Relaxed structures: Al6PAsSb4

One point defect at a time was put into Al6PAsSb4: Al-on-P antisite; Sb-on-As antisite; P interstitial. The perfect cell has 48 atoms. Its lattice was held, and the atoms relaxed.

Al6PAsSb4 (P1), relaxed in N12 (VASP):
48
Lattice="-9.0748 6.2733 0.0111 -7.1549 -2.0918 -8.1505 -1.9195 -8.3631 8.1596" pbc="T T T"
Al -10.493 -0.002 -6.936
Sb -6.136 -2.092 -5.877
Al -13.661 2.091 -5.545
Sb -9.566 -4.183 -4.446
Sb -9.566 0 -4.446
Al -8.044 -2.091 -4.095
Al -17.118 0 -4.084
Sb -12.894 -2.09 -2.996
Sb -3.819 0.001 -3.006
Sb -12.894 2.092 -2.995
Al -11.392 -4.181 -2.517
Al -11.392 0.001 -2.517
Al -11.392 4.183 -2.516
Sb -7.271 -6.272 -1.607
Sb -7.272 -2.09 -1.607
Sb -7.272 2.093 -1.606
Al -5.753 -4.181 -1.21
Al -14.827 -2.089 -1.199
Al -5.753 0.002 -1.209
P -10.577 -8.365 -0.29
P -10.577 -4.183 -0.289
P -10.577 0 -0.289
P -10.578 4.182 -0.288
Al -9.361 -6.274 -0.013
Al -9.361 -2.092 -0.012
Al -0.286 -0.001 -0.022
Al -9.361 2.09 -0.012
As -13.738 -6.274 0.988
As -4.663 -4.183 0.978
As -13.738 -2.092 0.989
As -4.663 -0.001 0.979
Al -12.412 -4.183 1.224
Al -3.338 -2.092 1.214
Al -12.413 -0.001 1.225
Sb -8.056 -6.273 2.283
Sb -8.056 -2.091 2.284
Sb -8.056 2.091 2.284
Al -6.506 -8.364 2.604
Al -6.506 -4.182 2.605
Al -6.506 0 2.605
Sb -11.486 -4.181 3.714
Sb -11.486 0.001 3.715
Al -9.963 -6.273 4.065
Al -9.963 -2.09 4.066
Sb -5.739 -4.18 5.154
Al -4.237 -6.271 5.633
Sb -9.191 -2.088 6.554
Al -7.672 -4.18 6.951

A neutral Al-on-P antisite in Al6PAsSb4 (P1), 48-atom cell, relaxed in r2SCAN (our DFT code):
48
Lattice="-9.1712 6.339 0.0099 -7.2317 -2.1131 -8.2363 -1.9392 -8.4513 8.2455" pbc="T T T"
Al -10.68 -0.02 -6.847
Sb -6.248 -2.093 -5.98
Al -13.843 2.139 -5.606
Sb -9.666 -4.218 -4.49
Sb -9.683 0 -4.401
Al -8.132 -2.108 -4.132
Al -17.284 0.025 -4.119
Sb -3.862 -0.012 -3.065
Sb -13.042 2.1 -3.05
Sb -13.066 -2.117 -3.022
Al -11.518 -4.203 -2.555
Al -11.533 4.201 -2.583
Al -11.549 -0.013 -2.521
Sb -7.323 -6.304 -1.618
Sb -7.318 -2.099 -1.628
Sb -7.329 2.115 -1.626
Al -5.789 -4.207 -1.222
Al -15.016 -2.111 -1.197
Al -5.789 0.015 -1.217
P -10.704 -4.083 -0.3
P -10.693 0.004 -0.299
P -10.732 4.099 -0.319
Al -10.645 -8.403 -0.231
Al -0.333 -0.191 -0.096
Al -9.465 -6.125 -0.034
Al -9.428 -2.052 -0.015
Al -9.442 2.068 -0.02
As -13.905 -6.319 1.028
As -4.721 -4.237 1.003
As -13.901 -2.106 1.003
As -4.753 -0.027 1.023
Al -12.554 -4.207 1.246
Al -3.39 -2.127 1.244
Al -12.549 -0.004 1.207
Sb -8.14 -6.311 2.311
Sb -8.136 -2.135 2.315
Sb -8.142 2.121 2.3
Al -6.614 -8.447 2.601
Al -6.557 -4.23 2.668
Al -6.615 -0.01 2.653
Sb -11.605 -4.231 3.749
Sb -11.515 -0.004 3.653
Al -10.069 -6.338 4.111
Al -10.048 -2.142 4.115
Sb -5.737 -4.259 5.244
Al -4.176 -6.402 5.518
Sb -9.261 -2.149 6.625
Al -7.707 -4.254 7.033

A neutral Al-on-P antisite in Al6PAsSb4 (P1), 48-atom cell, relaxed in PBEsol (our DFT code):
48
Lattice="-9.1369 6.325 0.0101 -7.2036 -2.1074 -8.2101 -1.9336 -8.4348 8.2226" pbc="T T T"
Al -10.645 -0.024 -6.831
Sb -6.228 -2.082 -5.986
Al -13.792 2.143 -5.591
Sb -9.628 -4.207 -4.474
Sb -9.65 0 -4.389
Al -8.094 -2.1 -4.128
Al -17.213 0.027 -4.104
Sb -3.86 -0.015 -3.065
Sb -13.024 -2.12 -3.01
Sb -12.999 2.087 -3.043
Al -11.499 4.19 -2.579
Al -11.473 -4.199 -2.542
Al -11.509 -0.019 -2.509
Sb -7.301 -6.288 -1.604
Sb -7.296 -2.095 -1.624
Sb -7.311 2.113 -1.622
Al -5.769 -4.196 -1.211
Al -14.967 -2.107 -1.186
Al -5.775 0.017 -1.215
P -10.662 -4.064 -0.294
P -10.651 0.006 -0.293
P -10.7 4.089 -0.322
Al -10.596 -8.369 -0.211
Al -0.354 -0.184 -0.112
Al -9.433 -6.099 -0.025
Al -9.394 -2.04 -0.011
Al -9.416 2.066 -0.021
As -13.847 -6.308 1.029
As -4.697 -4.229 1.007
As -13.842 -2.103 1.003
As -4.734 -0.029 1.017
Al -12.504 -4.2 1.245
Al -3.377 -2.122 1.242
Al -12.501 -0.005 1.207
Sb -8.101 -6.289 2.3
Sb -8.097 -2.138 2.306
Sb -8.109 2.12 2.286
Al -6.591 -8.428 2.587
Al -6.591 -0.01 2.646
Al -6.517 -4.222 2.681
Sb -11.469 -0.006 3.647
Sb -11.564 -4.223 3.74
Al -10.029 -6.327 4.093
Al -10.003 -2.141 4.104
Sb -5.702 -4.269 5.248
Al -4.148 -6.419 5.528
Sb -9.234 -2.147 6.614
Al -7.681 -4.248 7.014

A neutral Al-on-P antisite in Al6PAsSb4 (P1), 48-atom cell, relaxed in N12 (VASP):
48
Lattice="-9.0748 6.2733 0.0111 -7.1549 -2.0918 -8.1505 -1.9195 -8.3631 8.1596" pbc="T T T"
Al -10.57 -0.027 -6.797
Sb -6.183 -2.07 -5.939
Al -13.693 2.119 -5.552
Sb -9.564 -4.174 -4.442
Sb -9.587 -0.003 -4.367
Al -8.042 -2.084 -4.099
Al -17.1 0.024 -4.074
Sb -12.929 -2.099 -2.986
Sb -3.828 -0.01 -3.038
Sb -12.903 2.075 -3.019
Al -11.391 -4.164 -2.516
Al -11.423 -0.014 -2.484
Al -11.412 4.162 -2.546
Sb -7.25 -6.234 -1.596
Sb -7.249 -2.077 -1.614
Sb -7.262 2.094 -1.613
Al -5.726 -4.159 -1.205
Al -14.861 -2.087 -1.177
Al -5.734 0.016 -1.205
P -10.593 -4.037 -0.291
P -10.573 0.006 -0.291
P -10.623 4.057 -0.314
Al -10.512 -8.307 -0.206
Al -0.353 -0.185 -0.109
Al -9.374 -6.051 -0.035
Al -9.341 -2.03 -0.017
Al -9.356 2.051 -0.024
As -13.753 -6.259 1.015
As -4.662 -4.194 0.995
As -13.746 -2.085 0.994
As -4.703 -0.029 1.009
Al -12.42 -4.169 1.229
Al -3.35 -2.103 1.226
Al -12.408 -0.005 1.192
Sb -8.05 -6.239 2.277
Sb -8.048 -2.116 2.286
Sb -8.057 2.101 2.271
Al -6.543 -8.358 2.565
Al -6.474 -4.186 2.649
Al -6.544 -0.01 2.627
Sb -11.403 -0.003 3.629
Sb -11.486 -4.187 3.712
Al -9.964 -6.276 4.058
Al -9.94 -2.119 4.073
Sb -5.667 -4.226 5.202
Al -4.122 -6.353 5.507
Sb -9.173 -2.124 6.563
Al -7.629 -4.21 6.959

A neutral Sb-on-As antisite in Al6PAsSb4 (P1), 48-atom cell, relaxed in r2SCAN (our DFT code):
48
Lattice="-9.1712 6.339 0.0099 -7.2317 -2.1131 -8.2363 -1.9392 -8.4513 8.2455" pbc="T T T"
Al -10.605 -0.019 -7.004
Sb -6.237 -2.14 -5.919
Al -13.808 2.111 -5.598
Sb -9.69 -4.226 -4.5
Sb -9.665 0 -4.493
Al -8.158 -2.127 -4.127
Al -17.303 0.029 -4.131
Sb -13.011 -2.113 -3.058
Sb -3.868 0.003 -2.992
Sb -13.031 2.114 -3.028
Al -11.519 -4.234 -2.551
Al -11.512 0.008 -2.554
Al -11.525 4.226 -2.548
Sb -7.344 -6.311 -1.647
Sb -7.342 -2.113 -1.627
Sb -7.324 2.114 -1.622
Al -15.042 -2.119 -1.36
Al -5.803 -4.217 -1.222
Al -5.817 -0.002 -1.201
P -10.688 -8.456 -0.299
P -10.656 -4.251 -0.309
P -10.652 0.026 -0.308
P -10.69 4.23 -0.296
Al -9.424 -6.356 -0.019
Al -9.435 -2.114 -0.005
Al -0.274 0.001 -0.023
Al -9.419 2.131 -0.015
As -13.893 -6.383 0.995
As -4.717 -4.182 0.991
Sb -13.897 -2.114 1
As -4.719 0.001 0.996
Al -12.481 -4.348 1.244
Al -3.378 -2.091 1.227
Al -12.474 0.117 1.251
Sb -8.172 -6.316 2.328
Sb -8.141 -2.112 2.318
Sb -8.138 2.115 2.317
Al -6.578 -4.223 2.637
Al -6.575 0.001 2.629
Al -6.696 -8.454 2.742
Sb -11.616 -4.247 3.765
Sb -11.585 0.021 3.769
Al -10.079 -6.336 4.131
Al -10.094 -2.129 4.085
Sb -5.798 -4.227 5.205
Al -4.283 -6.335 5.68
Sb -9.308 -2.142 6.588
Al -7.743 -4.225 7.014

A neutral Sb-on-As antisite in Al6PAsSb4 (P1), 48-atom cell, relaxed in PBEsol (our DFT code):
48
Lattice="-9.1369 6.325 0.0101 -7.2036 -2.1074 -8.2101 -1.9336 -8.4348 8.2226" pbc="T T T"
Al -10.562 -0.018 -6.982
Sb -6.208 -2.136 -5.906
Al -13.75 2.107 -5.58
Sb -9.658 -4.217 -4.485
Sb -9.629 0.002 -4.479
Al -8.124 -2.123 -4.117
Al -17.234 0.032 -4.119
Sb -12.964 -2.108 -3.043
Sb -3.857 0.004 -2.979
Sb -12.986 2.109 -3.016
Al -11.477 -4.225 -2.536
Al -11.468 0.008 -2.541
Al -11.483 4.217 -2.537
Sb -7.324 -6.295 -1.637
Sb -7.323 -2.109 -1.618
Sb -7.302 2.111 -1.613
Al -14.994 -2.116 -1.353
Al -5.788 -4.208 -1.214
Al -5.803 -0.003 -1.193
P -10.646 -8.438 -0.293
P -10.611 -4.242 -0.302
P -10.608 0.025 -0.303
P -10.646 4.22 -0.292
Al -9.397 -6.344 -0.015
Al -9.41 -2.11 -0.001
Al -0.282 0.001 -0.022
Al -9.391 2.127 -0.013
As -13.836 -6.371 0.993
As -4.693 -4.174 0.988
Sb -13.839 -2.11 0.998
As -4.695 0.001 0.992
Al -12.433 -4.34 1.242
Al -3.363 -2.086 1.222
Al -12.424 0.116 1.249
Sb -8.136 -6.302 2.317
Sb -8.104 -2.109 2.307
Sb -8.102 2.109 2.306
Al -6.547 -4.215 2.63
Al -6.544 0 2.623
Al -6.667 -8.437 2.736
Sb -11.578 -4.239 3.755
Sb -11.542 0.021 3.76
Al -10.039 -6.323 4.119
Al -10.054 -2.127 4.069
Sb -5.782 -4.219 5.193
Al -4.268 -6.322 5.666
Sb -9.285 -2.14 6.57
Al -7.722 -4.216 6.997

A neutral Sb-on-As antisite in Al6PAsSb4 (P1), 48-atom cell, relaxed in N12 (VASP):
48
Lattice="-9.0748 6.2733 0.0111 -7.1549 -2.0918 -8.1505 -1.9195 -8.3631 8.1596" pbc="T T T"
Al -10.488 -0.02 -6.935
Sb -6.17 -2.118 -5.865
Al -13.657 2.09 -5.541
Sb -9.592 -4.181 -4.451
Sb -9.563 0 -4.444
Al -8.068 -2.106 -4.085
Al -17.115 0.034 -4.089
Sb -12.873 -2.091 -3.024
Sb -3.827 0.003 -2.959
Sb -12.895 2.092 -2.994
Al -11.395 -4.192 -2.511
Al -11.386 0.008 -2.515
Al -11.399 4.181 -2.511
Sb -7.275 -6.244 -1.627
Sb -7.272 -2.092 -1.606
Sb -7.253 2.092 -1.601
Al -14.888 -2.097 -1.347
Al -5.745 -4.174 -1.206
Al -5.759 -0.003 -1.185
P -10.574 -8.368 -0.292
P -10.54 -4.206 -0.3
P -10.535 0.025 -0.3
P -10.574 4.186 -0.288
Al -9.343 -6.291 -0.022
Al -9.355 -2.092 -0.008
Al -0.289 0.001 -0.026
Al -9.336 2.111 -0.018
As -13.742 -6.319 0.984
As -4.661 -4.14 0.98
Sb -13.746 -2.093 0.988
As -4.664 0.001 0.985
Al -12.344 -4.305 1.228
Al -3.337 -2.069 1.208
Al -12.335 0.116 1.236
Sb -8.085 -6.249 2.295
Sb -8.054 -2.091 2.286
Sb -8.05 2.094 2.286
Al -6.503 -4.18 2.606
Al -6.502 0.001 2.599
Al -6.622 -8.366 2.712
Sb -11.495 -4.201 3.727
Sb -11.462 0.024 3.733
Al -9.983 -2.105 4.041
Al -9.97 -6.27 4.087
Sb -5.739 -4.183 5.152
Al -4.233 -6.268 5.631
Sb -9.219 -2.12 6.523
Al -7.666 -4.181 6.945

A neutral P interstitial in Al6PAsSb4 (P1), 48-atom cell, spin-polarized, relaxed in r2SCAN (our DFT code):
49
Lattice="-9.1712 6.339 0.0099 -7.2317 -2.1131 -8.2363 -1.9392 -8.4513 8.2455" pbc="T T T"
Al -10.753 -0.121 -6.99
Sb -6.256 -2.181 -5.988
Al -13.827 2.084 -5.625
Sb -9.695 -4.213 -4.504
Sb -9.652 -0.016 -4.546
Al -8.132 -2.131 -4.152
Al -17.341 0.021 -4.114
Sb -3.976 -0.105 -3.143
Sb -13.001 2.089 -3.084
Sb -13.085 -2.106 -3.02
Al -11.511 -0.026 -2.595
Al -11.54 4.198 -2.594
Al -11.506 -4.159 -2.544
Sb -7.262 -6.219 -1.655
Sb -7.358 -2.112 -1.638
Sb -7.364 2.107 -1.648
Al -5.725 -4.153 -1.255
Al -15.056 -2.095 -1.203
Al -5.842 -0.006 -1.245
P -10.756 -3.983 -0.279
P -10.727 0 -0.319
P -10.757 4.033 -0.333
Al -0.354 -0.284 -0.06
Al -9.435 -2.003 0.008
Al -9.464 2.034 -0.024
Al -9.221 -5.729 0.085
P -9.384 -7.996 0.196
As -13.892 -6.369 0.978
As -4.721 -4.234 0.999
As -13.951 -2.111 0.997
As -4.84 -0.092 1.011
Al -3.403 -2.149 1.226
Al -12.572 -0.015 1.236
Al -12.604 -4.21 1.256
Sb -8.162 -2.128 2.34
Sb -8.187 2.102 2.311
Sb -8.027 -6.174 2.44
Al -6.705 -8.468 2.541
Al -6.466 -4.121 2.748
Al -6.658 -0.016 2.67
Sb -11.629 -4.225 3.739
Sb -11.604 -0.013 3.739
Al -10.085 -6.327 4.077
Al -10.088 -2.135 4.115
Sb -5.728 -4.196 5.307
Al -4.4 -6.462 5.519
Sb -9.323 -2.127 6.625
Al -7.772 -4.229 7.009
P -3.872 -6.979 7.784

A neutral P interstitial in Al6PAsSb4 (P1), 48-atom cell, spin-polarized, relaxed in PBEsol (our DFT code):
49
Lattice="-9.1369 6.325 0.0101 -7.2036 -2.1074 -8.2101 -1.9336 -8.4348 8.2226" pbc="T T T"
Al -10.682 -0.113 -6.979
Sb -6.229 -2.181 -5.981
Al -13.763 2.076 -5.611
Sb -9.665 -4.199 -4.49
Sb -9.604 -0.017 -4.538
Al -8.09 -2.13 -4.139
Al -17.278 0.025 -4.101
Sb -3.972 -0.1 -3.142
Sb -12.957 2.078 -3.074
Sb -13.056 -2.096 -3.003
Al -11.462 -0.032 -2.595
Al -11.509 4.195 -2.585
Al -11.469 -4.14 -2.534
Sb -7.27 -6.207 -1.632
Sb -7.333 -2.108 -1.627
Sb -7.346 2.103 -1.639
Al -5.713 -4.15 -1.247
Al -15.024 -2.084 -1.187
Al -5.821 0 -1.239
P -10.736 -3.961 -0.271
P -10.688 -0.008 -0.323
P -10.726 4.006 -0.334
Al -0.361 -0.31 -0.065
Al -9.401 -2.001 0.014
Al -9.437 2.017 -0.02
Al -9.223 -5.713 0.111
P -9.296 -7.996 0.241
As -13.827 -6.359 0.973
As -4.693 -4.228 0.993
As -13.906 -2.102 0.999
As -4.809 -0.082 1.007
Al -3.391 -2.138 1.22
Al -12.524 -0.019 1.226
Al -12.572 -4.198 1.259
Sb -8.119 -2.131 2.33
Sb -8.156 2.099 2.302
Sb -7.991 -6.141 2.44
Al -6.703 -8.443 2.521
Al -6.628 -0.013 2.662
Al -6.414 -4.103 2.753
Sb -11.595 -4.216 3.732
Sb -11.549 -0.017 3.713
Al -10.049 -6.312 4.066
Al -10.042 -2.137 4.101
Sb -5.7 -4.191 5.308
Al -4.369 -6.454 5.492
Sb -9.299 -2.121 6.612
Al -7.752 -4.221 6.991
P -3.825 -6.964 7.752

A neutral P interstitial in Al6PAsSb4 (P1), 48-atom cell, spin-polarized, relaxed in N12 (VASP):
49
Lattice="-9.0748 6.2733 0.0111 -7.1549 -2.0918 -8.1505 -1.9195 -8.3631 8.1596" pbc="T T T"
Al -10.629 -0.11 -6.921
Sb -6.193 -2.161 -5.933
Al -13.676 2.061 -5.566
Sb -9.595 -4.17 -4.453
Sb -9.55 -0.019 -4.495
Al -8.042 -2.112 -4.105
Al -17.156 0.018 -4.071
Sb -3.943 -0.106 -3.124
Sb -12.955 -2.084 -2.982
Sb -12.863 2.069 -3.047
Al -11.387 -0.028 -2.557
Al -11.385 -4.117 -2.507
Al -11.417 4.164 -2.549
Sb -7.191 -6.153 -1.632
Sb -7.285 -2.088 -1.614
Sb -7.295 2.084 -1.628
Al -5.664 -4.104 -1.232
Al -14.907 -2.072 -1.178
Al -5.777 -0.002 -1.232
P -10.644 -3.954 -0.272
P -10.614 -0.003 -0.313
P -10.639 3.999 -0.323
Al -0.37 -0.255 -0.062
Al -9.349 -1.989 0.007
Al -9.381 2.013 -0.026
Al -9.14 -5.695 0.087
P -9.235 -7.955 0.179
As -13.743 -6.299 0.969
As -4.66 -4.187 0.991
As -13.796 -2.086 0.988
As -4.777 -0.085 0.998
Al -12.468 -4.166 1.24
Al -3.357 -2.119 1.209
Al -12.433 -0.011 1.22
Sb -8.076 -2.107 2.311
Sb -8.1 2.078 2.282
Sb -7.944 -6.105 2.407
Al -6.644 -8.379 2.49
Al -6.578 -0.016 2.639
Al -6.39 -4.073 2.717
Sb -11.511 -4.181 3.706
Sb -11.481 -0.016 3.699
Al -9.981 -6.264 4.033
Al -9.978 -2.115 4.076
Sb -5.675 -4.153 5.254
Al -4.356 -6.397 5.46
Sb -9.233 -2.1 6.565
Al -7.698 -4.185 6.942
P -3.838 -6.894 7.697
